Relaxed structures: PbAs2O6

In PbAs2O6, a fraction x of the As atoms was replaced by Sb. Every composition used one cell of 18 atoms with 4 of these sites, and the atoms and the lattice relaxed.

PbSb2O6 (P-31m), relaxed in PBEsol (GPAW):
{"group": "P-31m", "cell": {"a": 5.316, "c": 5.364}, "sites": [["O", "6k", 0, 0.3788, 0.2929], ["Pb", "1a", 0, 0, 0], ["Sb", "2d", "1/3", "2/3", 0.5]]}
